Relaxed structures: KMgF3

In KMgF3, one K atom in 7 was replaced by Ag or Hg. All runs used one cell of 35 atoms, in which the atoms and the lattice relaxed.

Ag substituting for K in KMgF3 (Pm-3m), 1 in 7, relaxed in PBEsol (Quantum ESPRESSO):
{"group": "R-3", "cell": {"a": 14.887, "c": 6.893}, "sites": [["Ag", "3a", 0, 0, 0], ["F", "9e", 0, 0.5, 0], ["F", "18f", 0.0236, 0.1185, 0.3325], ["F", "18f", 0.0236, 0.6185, 0.3343], ["F", "18f", 0.0708, 0.858, 0.0004], ["K", "18f", 0.0472, 0.2374, 0.6676], ["Mg", "3b", 0, 0, 0.5], ["Mg", "18f", 0.0474, 0.2373, 0.1662]]}

Hg substituting for K in KMgF3 (Pm-3m), 1 in 7, spin-polarized, relaxed in PBEsol (Quantum ESPRESSO):
{"group": "R-3", "cell": {"a": 14.943, "c": 6.917}, "sites": [["F", "9e", 0, 0.5, 0], ["F", "18f", 0.0239, 0.6192, 0.3329], ["F", "18f", 0.024, 0.1201, 0.3361], ["F", "18f", 0.0722, 0.8558, 0.9998], ["Hg", "3a", 0, 0, 0], ["K", "18f", 0.0473, 0.2378, 0.6676], ["Mg", "3b", 0, 0, 0.5], ["Mg", "18f", 0.0476, 0.2381, 0.1668]]}
